Crystal record: V7Sn (I4/mmm)

The starting structure is a calculated one from the Alexandria database (agm005548099).

How was it computed?
r2SCAN: meta-GGA DFT (our DFT code), gave the structure
HSE06: hybrid DFT (our DFT code), at the r2SCAN geometry
PBEsol: plane-wave DFT (our DFT code), relaxed for itself
MACE-MPA-0: machine-learned potential, relaxed for itself

Computing times, on virtual CPUs of a shared AMD EPYC server
Method | k-points | One run
r2SCAN (our DFT code) | 9×9×9 | 51 s on 1 CPU
r2SCAN (VASP) | 9×9×9 | not given
PBEsol (our DFT code) | 9×9×9 | 39 s on 1 CPU
r2SCAN+SOC (our DFT code) | 9×9×9 | 70 s on 2 CPUs
HSE06 (our DFT code) | 9×9×9 | 45 s on 12 CPUs
HSE12s (our DFT code) | 9×9×9 | 43 s on 12 CPUs
MACE-MPA-0 | n/a | under 1 s on 1 CPU
One run is the wall time to compute the 8-atom cell from scratch, at fixed geometry with those k-points, plus any analysis of its bands, orbitals and charges, which differs between methods.

HSE06 tends to make a metal's bands too wide and its moments too large, so a GGA is often nearer to measurement. The density of states is a broadened average over interpolated bands, and can be 20% or more from the value at the Fermi level itself.

Where are the atoms?
{"space_group": "I4/mmm (No. 139)", "abc_angstrom": [4.302, 4.302, 12.29], "angles": [90, 90, 90], "sites": [["V", "2a", 0, 0, 0], ["V", "4e", 0, 0, 0.248], ["V", "8g", 0, 0.5, 0.138], ["Sn", "2b", 0, 0, 0.5]]}

What does the calculation predict?
Formation energy (eV/atom): r2SCAN gives −0.053, PBEsol gives −0.040, MACE-MPA-0 gives −0.041
Volume per atom (Å³): r2SCAN gives 14.21, PBEsol gives 13.90, MACE-MPA-0 gives 14.27
Bulk modulus (GPa): PBEsol gives 184, MACE-MPA-0 gives 163
Density of states at E_F (states/eV per atom): r2SCAN gives 1.17, HSE06 gives 0.83, PBEsol gives 1.30
Shear modulus (GPa): PBEsol gives 58, MACE-MPA-0 gives 50
Debye temperature from elasticity (K): PBEsol gives 397, MACE-MPA-0 gives 370
Highest phonon at Γ (cm⁻¹): PBEsol gives 297, MACE-MPA-0 gives 257

It has no band gap in r2SCAN, and the states at the Fermi level are mainly V d. It has none in HSE06 or HSE12s either.

What is known of its stability?
At 0 K, PBEsol finds no imaginary vibration at the zone centre.